Relaxed structures: CdCaO2

One point defect at a time was put into CdCaO2: Ca vacancy; Li interstitial. The perfect cell has 32 atoms. Its lattice was held, and the atoms relaxed.

A neutral Ca vacancy in CdCaO2 (P-4m2), 32-atom cell, spin-polarized, relaxed in PBEsol (VASP):
{"group": "I-42m", "cell": {"a": 10.601, "c": 9.483}, "sites": [["Ca", "2b", 0, 0, 0.5], ["Ca", "4c", 0, 0.5, 0], ["Ca", "8i", 0.2443, 0.2443, 0.9941], ["Cd", "16j", 0.0037, 0.2499, 0.7424], ["O", "8i", 0.1293, 0.1293, 0.6167], ["O", "8i", 0.1363, 0.1363, 0.154], ["O", "16j", 0.1213, 0.3744, 0.8719]]}

A neutral Li interstitial in CdCaO2 (P-4m2), 32-atom cell, relaxed in PBEsol (VASP):
{"group": "I-42m", "cell": {"a": 10.601, "c": 9.483}, "sites": [["Ca", "4d", 0, 0.5, 0.25], ["Ca", "4e", 0, 0, 0.2854], ["Ca", "8i", 0.2443, 0.2443, 0.7589], ["Cd", "8f", 0, 0.2556, 0], ["Cd", "8g", 0, 0.2591, 0.5], ["Li", "2a", 0, 0, 0], ["O", "8i", 0.1093, 0.1093, 0.8778], ["O", "8i", 0.1321, 0.1321, 0.3892], ["O", "16j", 0.1251, 0.3721, 0.1291]]}
